Relaxed structures: Ag5SnSe6

Films of Ag5SnSe6 with (010) faces were cut to different thicknesses. Each has the bulk's composition, and bare surfaces. Indices refer to the conventional cell of the ordered crystal (C2/m). The in-plane lattice was held at the bulk's, and all atoms relaxed.

The (010) surface of Ag5SnSe6 (C2/m), 5.8 Å film, relaxed in r2SCAN:
12
Lattice="6.8939 -0.0308 0 -2.4342 6.4904 0 0 0 16.9799" pbc="T T F"
Ag 0 0 6.706
Se 4.626 1.688 6.681
Ag 2.23 3.23 6.719
Se -0.166 4.772 6.681
Sn 3.447 -0.015 8.49
Se 1.279 1.496 8.49
Ag -1.217 3.245 8.49
Se 3.181 4.964 8.49
Ag 0 0 10.273
Se 4.626 1.688 10.299
Ag 2.23 3.23 10.261
Se -0.166 4.772 10.299

The (010) surface of Ag5SnSe6 (C2/m), 5.8 Å film, relaxed in PBEsol:
12
Lattice="6.7554 0.003 0 -2.3541 6.3445 0 0 0 16.9799" pbc="T T F"
Ag 0 0 6.709
Se 4.54 1.677 6.671
Ag 2.201 3.174 6.712
Se -0.139 4.671 6.671
Sn 3.378 0.002 8.49
Se 1.211 1.509 8.49
Ag -1.177 3.172 8.49
Se 3.191 4.839 8.49
Ag 0 0 10.271
Se 4.54 1.677 10.309
Ag 2.201 3.174 10.267
Se -0.139 4.671 10.309

The (010) surface of Ag5SnSe6 (C2/m), 11.6 Å film, relaxed in r2SCAN:
24
Lattice="6.8939 -0.0308 0 -2.4342 6.4904 0 0 0 22.7611" pbc="T T F"
Se 4.579 1.639 6.602
Se -0.119 4.82 6.602
Ag 0 0 6.73
Ag 2.23 3.23 6.73
Sn 3.447 -0.015 8.332
Ag -1.217 3.245 8.414
Se 1.262 1.515 8.552
Se 3.198 4.944 8.552
Se 4.566 1.644 10.335
Se -0.106 4.816 10.335
Ag 0 0 10.391
Ag 2.23 3.23 10.463
Ag 3.447 -0.015 12.299
Se 1.111 1.57 12.426
Ag -1.217 3.245 12.37
Se 3.349 4.889 12.426
Se 4.415 1.699 14.209
Se 0.045 4.76 14.209
Ag 0 0 14.347
Sn 2.23 3.23 14.43
Ag 3.447 -0.015 16.032
Ag -1.217 3.245 16.031
Se 1.098 1.575 16.159
Se 3.362 4.885 16.159

The (010) surface of Ag5SnSe6 (C2/m), 11.6 Å film, relaxed in PBEsol:
24
Lattice="6.7554 0.003 0 -2.3541 6.3445 0 0 0 22.7611" pbc="T T F"
Se 4.504 1.637 6.627
Se -0.102 4.711 6.627
Ag 0 0 6.746
Ag 2.201 3.174 6.735
Sn 3.378 0.002 8.362
Ag -1.177 3.172 8.442
Se 1.187 1.539 8.579
Se 3.214 4.808 8.579
Ag 0 0 10.397
Se 4.495 1.629 10.383
Se -0.094 4.718 10.383
Ag 2.201 3.174 10.471
Ag 3.378 0.002 12.291
Se 1.084 1.546 12.378
Ag -1.177 3.172 12.364
Se 3.318 4.801 12.378
Se 4.391 1.636 14.182
Se 0.01 4.711 14.182
Ag 0 0 14.319
Sn 2.201 3.174 14.399
Ag 3.378 0.002 16.026
Ag -1.177 3.172 16.015
Se 1.075 1.538 16.134
Se 3.326 4.809 16.134

The (010) surface of Ag5SnSe6 (C2/m), 17.3 Å film, relaxed in r2SCAN:
36
Lattice="6.8939 -0.0308 0 -2.4342 6.4904 0 0 0 28.5424" pbc="T T F"
Se 4.641 1.583 6.591
Se -0.182 4.877 6.591
Ag 0 0 6.711
Ag 2.23 3.23 6.652
Sn 3.447 -0.015 8.323
Ag -1.217 3.245 8.423
Se 1.274 1.584 8.5
Se 3.185 4.876 8.5
Ag 0 0 10.32
Se 4.633 1.497 10.348
Se -0.174 4.962 10.348
Ag 2.23 3.23 10.418
Ag 3.447 -0.015 12.262
Se 0.983 1.746 12.386
Ag -1.217 3.245 12.438
Se 3.476 4.713 12.386
Ag 0 0 14.271
Se 4.378 1.53 14.271
Sn 2.23 3.23 14.271
Se 0.082 4.93 14.271
Ag -1.217 3.245 16.105
Se 0.983 1.746 16.157
Se 3.476 4.713 16.157
Ag 3.447 -0.015 16.28
Ag 2.23 3.23 18.125
Ag 0 0 18.222
Se 4.633 1.497 18.195
Se -0.174 4.962 18.195
Se 1.274 1.584 20.042
Se 3.185 4.876 20.042
Ag -1.217 3.245 20.119
Sn 3.447 -0.015 20.219
Ag 0 0 21.831
Ag 2.23 3.23 21.89
Se 4.641 1.583 21.952
Se -0.182 4.877 21.952

The (010) surface of Ag5SnSe6 (C2/m), 17.3 Å film, relaxed in PBEsol:
36
Lattice="6.7554 0.003 0 -2.3541 6.3445 0 0 0 28.5424" pbc="T T F"
Se 4.546 1.603 6.64
Se -0.145 4.745 6.64
Ag 0 0 6.747
Ag 2.201 3.174 6.695
Sn 3.378 0.002 8.379
Ag -1.177 3.172 8.468
Se 1.202 1.584 8.553
Se 3.199 4.764 8.553
Ag 0 0 10.357
Se 4.56 1.547 10.414
Ag 2.201 3.174 10.449
Se -0.159 4.8 10.414
Ag 3.378 0.002 12.302
Se 1.035 1.624 12.35
Se 3.366 4.723 12.35
Ag -1.177 3.172 12.419
Ag 0 0 14.271
Se 4.418 1.529 14.271
Sn 2.201 3.174 14.271
Se -0.017 4.819 14.271
Ag -1.177 3.172 16.123
Ag 3.378 0.002 16.24
Se 1.035 1.624 16.192
Se 3.366 4.723 16.192
Se 4.56 1.547 18.129
Ag 2.201 3.174 18.093
Se -0.159 4.8 18.129
Ag 0 0 18.185
Se 1.202 1.584 19.989
Se 3.199 4.764 19.989
Ag -1.177 3.172 20.074
Sn 3.378 0.002 20.163
Ag 0 0 21.795
Ag 2.201 3.174 21.848
Se 4.546 1.603 21.902
Se -0.145 4.745 21.902
